Computed properties of K2Sn2Si2O7 (P-3m1)

K2Sn2Si2O7 was modelled from K2Pb2Si2O7 (P-3; itself made from K2Pb2Ge2O7 by substitution) by replacing Pb by Sn.

Structure relaxed by PBE in the program VASP. Also run on that structure: the hybrid HSE06@PBE (GPAW) and r2SCAN (VASP). Relaxed separately: the machine-learned potential SevenNet-0.

Computing times, on virtual CPUs of a shared server
Method | k-points | One run
PBE (VASP) | 5×5×3 | not given
r2SCAN (VASP) | 5×5×3 | not given
HSE06@PBE (GPAW) | 3×3×2 | 2.5 min on 4 CPUs
SevenNet-0 | n/a | under 1 s on 1 CPU
One run is the wall time to compute the 13-atom cell from scratch, at fixed geometry with those k-points, plus any analysis of its bands, orbitals and charges, which differs between methods.

In PBE, the valence edge lies off the points of symmetry and was only roughly located, which at times puts the hole mass 10% or more off.

The crystal is trigonal, P-3m1 (No. 164), with a = 5.635 Å, c = 7.795 Å. Its sites are O 6i (0.3190, 0.1595, 0.219), 1b (0, 0, 1/2); Si 2c (0, 0, 0.287); K 2d (1/3, 2/3, 0.093); Sn 2d (2/3, 1/3, 0.381). Si has 4 O at 1.64 to 1.66 Å; Sn has 3 O at 2.11 Å.

At 0 K, SevenNet-0 finds no imaginary vibration in a supercell of 52 atoms.

Band gap (eV): PBE gives 2.73, HSE06@PBE gives 3.38, r2SCAN gives 2.97
Formation energy (eV/atom): PBE gives −2.217, SevenNet-0 gives −2.252
Volume per atom (Å³): PBE gives 16.49, SevenNet-0 gives 16.55
Bulk modulus (GPa): SevenNet-0 gives 44
Harmonic-mean electron mass (m_e): PBE gives 0.555
Harmonic-mean hole mass (m_e): PBE gives 3.25

In PBE the gap is indirect; the valence edge is mainly Sn s and O p.